Relaxed structures: MnBiS2Br

One point defect at a time was put into MnBiS2Br: S vacancy (4-fold site); Bi-on-S antisite (3-fold site); Mn vacancy (next to 4 Br and 2 S). The perfect cell has 30 atoms. Its lattice was held, and the atoms relaxed.

MnBiS2Br (C2/m), spin-polarized, not the ground state, relaxed in r2SCAN:
{"group": "C2/m", "cell": {"a": 12.732, "b": 3.937, "c": 9.528, "beta": 91.6}, "sites": [["Bi", "4i", 0.2133, 0.5, 0.803], ["Br", "4i", 0.1346, 0.5, 0.436], ["Mn", "2a", 0, 0, 0], ["Mn", "2c", 0, 0, 0.5], ["S", "4i", 0.0718, 0, 0.7552], ["S", "4i", 0.1372, 0.5, 0.0535]]}

A neutral S vacancy (4-fold site) in MnBiS2Br (C2/m), 30-atom cell, spin-polarized, not the ground state, relaxed in r2SCAN:
29
Lattice="6.3658 5.9049 -0.0063 -6.3658 5.9049 0.0063 -0.2566 0 9.5248" pbc="T T T"
Mn 6.328 5.905 0.161
S 1.71 1.874 0.491
S 1.709 5.905 0.49
S 1.71 9.936 0.491
Bi 3.554 3.917 1.78
Bi 3.554 7.893 1.78
Bi -2.706 5.905 1.919
S -0.952 3.909 2.321
S -0.952 7.901 2.321
S 5.268 5.905 2.373
Br 1.615 1.893 4.215
Br 1.614 5.905 4.164
Br 1.615 9.917 4.215
Mn 6.169 5.905 4.618
Mn -0.103 3.918 4.8
Mn -0.103 7.891 4.8
Br -1.834 5.905 5.356
Br -1.771 1.909 5.464
Br -1.771 9.9 5.464
S 0.743 3.868 7.191
S 0.743 7.942 7.191
Bi -3.911 4.242 7.626
Bi 2.463 5.905 7.61
Bi -3.911 7.568 7.626
S -1.931 1.896 9.006
S -1.981 5.905 9.006
S -1.931 9.914 9.006
Mn -0.257 3.856 9.474
Mn -0.257 7.954 9.474

A neutral S vacancy (4-fold site) in MnBiS2Br (C2/m), 30-atom cell, spin-polarized, not the ground state, relaxed in PBEsol:
29
Lattice="6.2344 5.8305 -0.0073 -6.2344 5.8305 0.0073 -0.253 0 9.2729" pbc="T T T"
Mn 6.196 5.83 0.123
S 1.652 1.853 0.5
S 1.65 5.83 0.499
S 1.652 9.808 0.5
Bi 3.429 3.877 1.777
Bi 3.429 7.784 1.777
Bi -2.707 5.83 1.903
S -0.906 3.853 2.277
S 5.201 5.83 2.314
S -0.906 7.808 2.277
Br 1.614 1.871 4.105
Br 1.607 5.83 4.057
Br 1.614 9.79 4.105
Mn 6.065 5.83 4.52
Mn -0.104 3.867 4.66
Mn -0.104 7.794 4.66
Br -1.809 5.83 5.222
Br -1.752 1.878 5.318
Br -1.752 9.783 5.318
S 0.702 3.812 6.991
S 0.702 7.849 6.991
Bi -3.812 4.179 7.378
Bi 2.476 5.83 7.378
Bi -3.812 7.482 7.378
S -1.888 1.873 8.74
S -1.888 9.788 8.74
S -1.903 5.83 8.758
Mn -0.27 3.818 9.229
Mn -0.27 7.843 9.229

A neutral Bi-on-S antisite (3-fold site) in MnBiS2Br (C2/m), 30-atom cell, spin-polarized, not the ground state, relaxed in r2SCAN:
30
Lattice="6.3658 5.9049 -0.0063 -6.3658 5.9049 0.0063 -0.2566 0 9.5248" pbc="T T T"
Mn 0.093 3.691 0.083
Mn 0.093 8.119 0.083
S 1.768 1.927 0.461
S 1.768 9.883 0.461
S 1.771 5.905 0.582
Bi 3.598 3.948 1.87
Bi 3.598 7.862 1.87
Bi -2.726 5.905 1.967
S -0.93 3.908 2.346
S 5.386 5.905 2.333
S -0.93 7.902 2.346
Br 1.57 1.99 4.184
Br 1.599 5.905 4.211
Br 1.57 9.82 4.184
Mn 6.193 5.905 4.74
Mn -0.136 3.93 4.786
Mn -0.136 7.88 4.786
Br -1.887 5.905 5.281
Br -1.887 1.975 5.383
Br -1.887 9.835 5.383
S -5.698 5.905 7.156
S 0.623 3.977 7.251
S 0.623 7.833 7.251
Bi -3.9 3.967 7.533
Bi -3.9 7.842 7.533
Bi 2.439 5.905 7.679
Bi -1.764 5.905 8.81
S -1.991 1.952 9.018
S -1.991 9.858 9.018
Mn 6.083 5.905 9.506

A neutral Bi-on-S antisite (3-fold site) in MnBiS2Br (C2/m), 30-atom cell, spin-polarized, not the ground state, relaxed in PBEsol:
30
Lattice="6.2344 5.8305 -0.0073 -6.2344 5.8305 0.0073 -0.253 0 9.2729" pbc="T T T"
Mn 0.081 3.622 0.091
Mn 0.081 8.039 0.091
S 1.722 1.897 0.46
S 1.722 9.764 0.46
S 1.703 5.83 0.593
Bi 3.463 3.899 1.865
Bi -2.728 5.83 1.943
Bi 3.463 7.762 1.865
S -0.887 3.856 2.303
S 5.304 5.83 2.272
S -0.887 7.805 2.303
Br 1.562 1.971 4.065
Br 1.585 5.83 4.109
Br 1.562 9.69 4.065
Mn 6.071 5.83 4.609
Mn -0.131 3.876 4.67
Mn -0.131 7.785 4.67
Br -1.866 5.83 5.14
Br -1.873 1.943 5.234
Br -1.873 9.718 5.234
S -5.593 5.83 6.953
S 0.574 3.916 7.056
S 0.574 7.745 7.056
Bi -3.759 3.898 7.276
Bi -3.759 7.763 7.276
Bi 2.439 5.83 7.446
Bi -1.684 5.83 8.583
S -1.946 1.924 8.756
S -1.946 9.737 8.756
Mn 5.96 5.83 9.243

A neutral Mn vacancy (next to 4 Br and 2 S) in MnBiS2Br (C2/m), 30-atom cell, spin-polarized, not the ground state, relaxed in r2SCAN:
{"group": "C2/m", "cell": {"a": 12.732, "b": 11.81, "c": 9.528, "beta": 91.6}, "sites": [["Bi", "4i", 0.217, 0.5, 0.802], ["Bi", "8j", 0.2053, 0.1639, 0.7911], ["Br", "4i", 0.133, 0.5, 0.4425], ["Br", "8j", 0.1361, 0.1744, 0.4363], ["Mn", "2a", 0, 0, 0], ["Mn", "4g", 0, 0.3345, 0], ["Mn", "4h", 0, 0.3258, 0.5], ["S", "4i", 0.0608, 0, 0.7656], ["S", "4i", 0.136, 0.5, 0.0515], ["S", "8j", 0.0687, 0.3349, 0.7575], ["S", "8j", 0.1347, 0.1656, 0.0498]]}

A neutral Mn vacancy (next to 4 Br and 2 S) in MnBiS2Br (C2/m), 30-atom cell, spin-polarized, not the ground state, relaxed in PBEsol:
{"group": "C2/m", "cell": {"a": 12.469, "b": 11.661, "c": 9.276, "beta": 91.63}, "sites": [["Bi", "4i", 0.2213, 0.5, 0.7959], ["Bi", "8j", 0.2101, 0.164, 0.7879], ["Br", "4i", 0.1351, 0.5, 0.4432], ["Br", "8j", 0.1368, 0.1736, 0.4363], ["Mn", "2a", 0, 0, 0], ["Mn", "4g", 0, 0.3345, 0], ["Mn", "4h", 0, 0.3257, 0.5], ["S", "4i", 0.0603, 0, 0.7641], ["S", "4i", 0.1349, 0.5, 0.053], ["S", "8j", 0.0666, 0.3353, 0.7556], ["S", "8j", 0.1332, 0.1667, 0.0527]]}
